Crystal record: Mg4Sn3GeP8 (P1)

This crystal was modelled from MgGeN2 (Pna21) by replacing 75% of the Ge by Sn in an ordered pattern, then replacing N by P.

The geometry is from HSE06 (420 eV cutoff). Values from r2SCAN and the machine-learned potential PET-OMAD-S follow a separate relaxation.

Computing times, on virtual CPUs of a shared Intel Xeon server
Method | k-points | One run
HSE06 | 4×4×4 | 4.7 min on 4 CPUs
r2SCAN | 4×4×4 | 2.9 min on 2 CPUs
DD-PBE0 | 2×2×3 | 3.4 min on 1 CPU
PET-OMAD-S | n/a | under 1 s on 1 CPU
One run is the wall time to compute the 16-atom cell from scratch, at fixed geometry with those k-points, plus any analysis of its bands, orbitals and charges, which differs between methods. One run of DD-PBE0 leaves out the run for its permittivity.

The formation energy's elemental references include orthorhombic P.

Property | Method and value
Band gap (eV) | HSE06 gives 2.16, r2SCAN gives 1.71
Formation energy (eV/atom) | HSE06 gives −0.383, r2SCAN gives −0.406, PET-OMAD-S gives −0.285
Volume per atom (Å³) | HSE06 gives 24.23, r2SCAN gives 24.30, PET-OMAD-S gives 24.13
Bulk modulus (GPa) | PET-OMAD-S gives 59

In HSE06 the gap is indirect.

At 0 K, PBEsol in a DFT program finds no imaginary vibration at the zone centre.

The crystal is triclinic (P1). Its primitive cell in POSCAR format:
Mg4Sn3GeP8
1.0
7.0234 -0.0047 0.0029
-0.0059 8.2676 -0.0054
0.0027 -0.0041 6.6759
P Mg Sn Ge
8 4 3 1
Direct
0.0685 0.6232 0.3849
0.9228 0.374 0.8851
0.4252 0.1257 0.8577
0.5669 0.89 0.3865
0.11 0.1251 0.3881
0.9124 0.8759 0.8875
0.4139 0.6274 0.8882
0.5802 0.358 0.3905
0.0943 0.1242 0.0058
0.9125 0.8818 0.5063
0.4121 0.6228 0.5055
0.5833 0.3734 0.0074
0.0766 0.6263 0.0089
0.9224 0.3665 0.5089
0.575 0.8802 0.0074
0.4239 0.1255 0.5065